Relaxed structures: Sc3GaN4

Biaxial strain was applied to Sc3GaN4 in the (010) plane. Positive strain is tensile. The atoms and the rest of the lattice relaxed, so that the only stress is the imposed one.

Sc3GaN4 (Pmmm), relaxed in r2SCAN (VASP):
{"group": "Pmmm", "cell": {"a": 3.145, "b": 4.485, "c": 6.245}, "sites": [["Ga", "1a", 0, 0, 0], ["N", "1e", 0, 0.5, 0], ["N", "1g", 0, 0.5, 0.5], ["N", "2s", 0.5, 0, 0.242], ["Sc", "1c", 0, 0, 0.5], ["Sc", "2t", 0.5, 0.5, 0.245]]}

Sc3GaN4 (Pmmm), +0.8% biaxial strain in the (010) plane, relaxed in r2SCAN (VASP):
{"group": "Pmmm", "cell": {"a": 3.17, "b": 4.461, "c": 6.295}, "sites": [["Ga", "1a", 0, 0, 0], ["N", "1e", 0, 0.5, 0], ["N", "1g", 0, 0.5, 0.5], ["N", "2s", 0.5, 0, 0.2425], ["Sc", "1c", 0, 0, 0.5], ["Sc", "2t", 0.5, 0.5, 0.2449]]}

Sc3GaN4 (Pmmm), +0.8% biaxial strain in the (010) plane, relaxed in PBEsol (Quantum ESPRESSO):
{"group": "Pmmm", "cell": {"a": 3.148, "b": 4.428, "c": 6.243}, "sites": [["Ga", "1a", 0, 0, 0], ["N", "1e", 0, 0.5, 0], ["N", "1g", 0, 0.5, 0.5], ["N", "2s", 0.5, 0, 0.2445], ["Sc", "1c", 0, 0, 0.5], ["Sc", "2t", 0.5, 0.5, 0.2455]]}

Sc3GaN4 (Pmmm), +1.6% biaxial strain in the (010) plane, relaxed in r2SCAN (VASP):
{"group": "Pmmm", "cell": {"a": 3.196, "b": 4.438, "c": 6.345}, "sites": [["Ga", "1a", 0, 0, 0], ["N", "1e", 0, 0.5, 0], ["N", "1g", 0, 0.5, 0.5], ["N", "2s", 0.5, 0, 0.2431], ["Sc", "1c", 0, 0, 0.5], ["Sc", "2t", 0.5, 0.5, 0.2448]]}

Sc3GaN4 (Pmmm), +1.6% biaxial strain in the (010) plane, relaxed in PBEsol (Quantum ESPRESSO):
{"group": "Pmmm", "cell": {"a": 3.173, "b": 4.405, "c": 6.293}, "sites": [["Ga", "1a", 0, 0, 0], ["N", "1e", 0, 0.5, 0], ["N", "1g", 0, 0.5, 0.5], ["N", "2s", 0.5, 0, 0.2452], ["Sc", "1c", 0, 0, 0.5], ["Sc", "2t", 0.5, 0.5, 0.2455]]}

Sc3GaN4 (Pmmm), +2.4% biaxial strain in the (010) plane, relaxed in r2SCAN (VASP):
{"group": "Pmmm", "cell": {"a": 3.221, "b": 4.415, "c": 6.395}, "sites": [["Ga", "1a", 0, 0, 0], ["N", "1e", 0, 0.5, 0], ["N", "1g", 0, 0.5, 0.5], ["N", "2s", 0.5, 0, 0.2437], ["Sc", "1c", 0, 0, 0.5], ["Sc", "2t", 0.5, 0.5, 0.2447]]}

Sc3GaN4 (Pmmm), +2.4% biaxial strain in the (010) plane, relaxed in PBEsol (Quantum ESPRESSO):
{"group": "Pmmm", "cell": {"a": 3.198, "b": 4.384, "c": 6.342}, "sites": [["Ga", "1a", 0, 0, 0], ["N", "1e", 0, 0.5, 0], ["N", "1g", 0, 0.5, 0.5], ["N", "2s", 0.5, 0, 0.2459], ["Sc", "1c", 0, 0, 0.5], ["Sc", "2t", 0.5, 0.5, 0.2454]]}

Sc3GaN4 (Pmmm), +2.4% biaxial strain in the (010) plane, other dimensions held, relaxed in r2SCAN (VASP):
{"group": "Pmmm", "cell": {"a": 3.221, "b": 4.485, "c": 6.395}, "sites": [["Ga", "1a", 0, 0, 0], ["N", "1e", 0, 0.5, 0], ["N", "1g", 0, 0.5, 0.5], ["N", "2s", 0.5, 0, 0.2433], ["Sc", "1c", 0, 0, 0.5], ["Sc", "2t", 0.5, 0.5, 0.2447]]}

Sc3GaN4 (Pmmm), +2.4% biaxial strain in the (010) plane, other dimensions held, relaxed in PBEsol (Quantum ESPRESSO):
{"group": "Pmmm", "cell": {"a": 3.198, "b": 4.451, "c": 6.342}, "sites": [["Ga", "1a", 0, 0, 0], ["N", "1e", 0, 0.5, 0], ["N", "1g", 0, 0.5, 0.5], ["N", "2s", 0.5, 0, 0.2454], ["Sc", "1c", 0, 0, 0.5], ["Sc", "2t", 0.5, 0.5, 0.2454]]}
